AgAuS2 (C2/m)

The starting structure is a calculated one from the Alexandria database (agm002352954).

We optimised the atoms and lattice with plane-wave r2SCAN+D3(BJ) in VASP, keeping the symmetry. For comparison we relaxed it with rev-vdW-DF2 (VASP) and PBEsol+D3(BJ) (GPAW).

Computing times, on virtual CPUs of a shared Intel Xeon server
Method | k-points | One run
r2SCAN+D3(BJ) (VASP) | 11×11×6 | not given
rev-vdW-DF2 (VASP) | 11×11×6 | not given
PBEsol+D3(BJ) (GPAW) | 11×11×6 | 4.2 min on 2 CPUs
r2SCAN-L (VASP) | 11×11×6 | not given
r2SCAN+rVV10 (VASP) | 11×11×6 | not given
HSE06+D3(BJ) (VASP) | 10×10×6 | not given
One run is the wall time to compute the 4-atom cell from scratch, at fixed geometry with those k-points, plus any analysis of its bands, orbitals and charges, which differs between methods. HSE06+D3(BJ) (VASP) takes its exact exchange from every second k-point along each axis.

The formation energy's elemental references include the S8 molecule. Optical values are for the mean permittivity over polarisations, from direct transitions, broadened by 0.1 eV or more, and lack excitons, local fields and phonons. They have a k-mesh of their own (20×20×12), which can leave them a few per cent off. Free electrons have Gaussian fillings of 0.2 eV here, and an assumed damping of 0.1 eV. In tests on known metals, the reflectance of orange or red light was typically 5 points off, but up to 30 in coloured ones such as copper and gold. In tests on known crystals, the index and extinction at 193 nm were typically 0.1 off, and at times 0.6. The Fermi velocity is from interpolated bands, which at times puts it 10 to 20% too low. The density of states is a broadened average over interpolated bands, and can be 20% or more from the value at the Fermi level itself.

Property | r2SCAN+D3(BJ) | rev-vdW-DF2 | PBEsol+D3(BJ)
Formation energy (eV/atom) | −0.158 | −0.129 | −0.104
Volume per atom (Å³) | 20.01 | 20.30 | 18.49
Reflectance at 589 nm (%) | 43.7 | 47.0 | 55.2
Refractive index at 589 nm | 2.95 | 2.64 | 2.28
Extinction coefficient at 193 nm | 2.05 | 1.91 | 2.08
Bulk modulus (GPa) | n/a | 40 | n/a
Density of states at E_F (states/eV per atom) | 0.09 | 0.12 | 0.17
Shear modulus (GPa) | n/a | 13 | n/a
Debye temperature from elasticity (K) | n/a | 161 | n/a
Highest phonon at Γ (cm⁻¹) | n/a | 308 | n/a
Mean Fermi velocity (10⁵ m/s) | n/a | n/a | 4.7

It has no band gap in r2SCAN+D3(BJ).

At 0 K, rev-vdW-DF2 finds no imaginary vibration at the zone centre.

The crystal is monoclinic (C2/m). Its primitive cell in fractional coordinates:
a, b, c = 4.161, 4.161, 6.575 Å; α, β, γ = 111.17°, 111.17°, 50.04°
S 0.1629 0.1629 0.7458
S 0.8371 0.8371 0.2542
Ag 0 0 0
Au 0.5 0.5 0.5